Relaxed structures: TiSnSe4

The amount of Bi in TiSnSe4 was varied, by putting it in place of one Se atom (next to 3 Sn) in cells of 24 and 6 atoms. In each cell the atoms and the lattice relaxed.

TiSnSe4 (P-3m1), relaxed in PBE+D3(BJ) (GPAW):
{"group": "P-3m1", "cell": {"a": 3.68, "c": 11.822}, "sites": [["Se", "2d", "1/3", "2/3", 0.3611], ["Se", "2d", "1/3", "2/3", 0.8753], ["Sn", "1b", 0, 0, 0.5], ["Ti", "1a", 0, 0, 0]]}

Bi substituting for Se (next to 3 Sn) in TiSnSe4 (P-3m1), 6.25% Bi, relaxed in PBE+D3(BJ) (GPAW):
{"group": "P3m1", "cell": {"a": 7.313, "c": 12.094}, "sites": [["Bi", "1a", 0, 0, 0.3249], ["Se", "1a", 0, 0, 0.8739], ["Se", "1c", "2/3", "1/3", 0.1203], ["Se", "1c", "2/3", "1/3", 0.6434], ["Se", "3d", 0.0028, 0.5014, 0.8757], ["Se", "3d", 0.1656, 0.3313, 0.1216], ["Se", "3d", 0.1735, 0.3469, 0.6448], ["Se", "3d", 0.5034, 0.0068, 0.3638], ["Sn", "1b", "1/3", "2/3", 0.4952], ["Sn", "3d", 0.3294, 0.1647, 0.5123], ["Ti", "1b", "1/3", "2/3", 0.9984], ["Ti", "3d", 0.3346, 0.1673, 0.9965]]}

Bi substituting for Se (next to 3 Sn) in TiSnSe4 (P-3m1), 6.25% Bi, relaxed in LDA (CP2K):
{"group": "P3m1", "cell": {"a": 7.261, "c": 12.027}, "sites": [["Bi", "1a", 0, 0, 0.3298], ["Se", "1a", 0, 0, 0.8742], ["Se", "1c", "2/3", "1/3", 0.1183], ["Se", "1c", "2/3", "1/3", 0.643], ["Se", "3d", 0.0027, 0.5014, 0.8761], ["Se", "3d", 0.1656, 0.3312, 0.1194], ["Se", "3d", 0.1731, 0.3461, 0.6433], ["Se", "3d", 0.5032, 0.0065, 0.3661], ["Sn", "1b", "1/3", "2/3", 0.4957], ["Sn", "3d", 0.3306, 0.1653, 0.5128], ["Ti", "1b", "1/3", "2/3", 0.9981], ["Ti", "3d", 0.3343, 0.1672, 0.996]]}

Bi substituting for Se (next to 3 Sn) in TiSnSe4 (P-3m1), 25% Bi, relaxed in PBE+D3(BJ) (GPAW):
6
Lattice="3.5955 0 0 -1.7977 3.1138 0 0 0 12.8348" pbc="T T T"
Se 1.798 1.038 1.437
Bi 0 2.076 4.252
Sn 0 0 6.797
Se 1.798 1.038 8.471
Se 0 2.076 11.237
Ti 0 0 12.728

Bi substituting for Se (next to 3 Sn) in TiSnSe4 (P-3m1), 25% Bi, relaxed in r2SCAN+rVV10 (VASP):
6
Lattice="3.6411 0 0 -1.8205 3.1533 0 0 0 13.1849" pbc="T T T"
Se 1.821 1.051 1.412
Bi 0 2.102 4.478
Sn 0 0 6.958
Se 1.821 1.051 8.594
Se 0 2.102 11.616
Ti 0 0 13.089

Bi substituting for Se (next to 3 Sn) in TiSnSe4 (P-3m1), 25% Bi, relaxed in LDA (CP2K):
6
Lattice="3.5749 0 0 -1.7874 3.0959 0 0 0 12.7763" pbc="T T T"
Se 1.787 1.032 1.395
Bi 0 2.064 4.273
Sn 0 0 6.783
Se 1.787 1.032 8.416
Se 0 2.064 11.19
Ti 0 0 12.66
